Crystal record: W2Ta2SeSTe6 (Pm)

This crystal was built from WMoSeTe3 (Pm; itself made from MoTe2 by substitution) by replacing Mo by Ta, then replacing 50% of the Se by S in an ordered pattern.

Method
Structure relaxed by PBEsol in the program GPAW. Also run on that structure: r2SCAN (VASP). Relaxed separately: the machine-learned potential MACE-MPA-0 and PBE (VASP).

Computing times, on virtual CPUs of a shared server
Method | k-points | One run
PBEsol (GPAW) | 5×9×3 | 1.7 min on 8 CPUs
PBE (VASP) | 5×9×3 | not given
r2SCAN (VASP) | 5×9×3 | not given
MACE-MPA-0 | n/a | under 1 s on 1 CPU
One run is the wall time to compute the 12-atom cell from scratch, at fixed geometry with those k-points, plus any analysis of its bands, orbitals and charges, which differs between methods.

The density of states is a broadened average over interpolated bands, and can be 20% or more from the value at the Fermi level itself. The formation energy's elemental references include the S8 molecule.

Structure
The crystal is monoclinic (Pm). Its primitive cell in extended XYZ format, in Å:
12
Lattice="0 6.255 0.1297 3.3609 0 0 0 -0.2775 -13.7174" pbc="T T T"
S 0 0.43 -5.622
Se 1.68 5.755 -8.075
Ta 0 4.347 -6.667
Ta 1.68 4.78 -13.556
Te 1.68 3.465 -4.639
Te 0 2.563 -8.78
Te 0 3.489 -1.449
Te 1.68 2.284 -12.211
Te 1.68 0.447 -2.175
Te 0 5.474 -11.464
W 1.68 1.772 -6.774
W 0 1.058 -0.115

Properties
Property | PBEsol | MACE-MPA-0 | r2SCAN | PBE
Formation energy (eV/atom) | −0.334 | −0.364 | n/a | −0.295
Volume per atom (Å³) | 24.02 | 26.70 | n/a | 27.60
Bulk modulus (GPa) | n/a | 23 | n/a | n/a
Density of states within 0.4 eV of E_F (states/eV per atom) | 0.43 | n/a | 0.38 | 0.40

It has no band gap in PBEsol, and the states at the Fermi level are mainly W d, Te p and Ta d.

Stability
At 0 K, MACE-MPA-0 finds it unstable, with imaginary vibration in a supercell of 48 atoms (down to 92i cm⁻¹).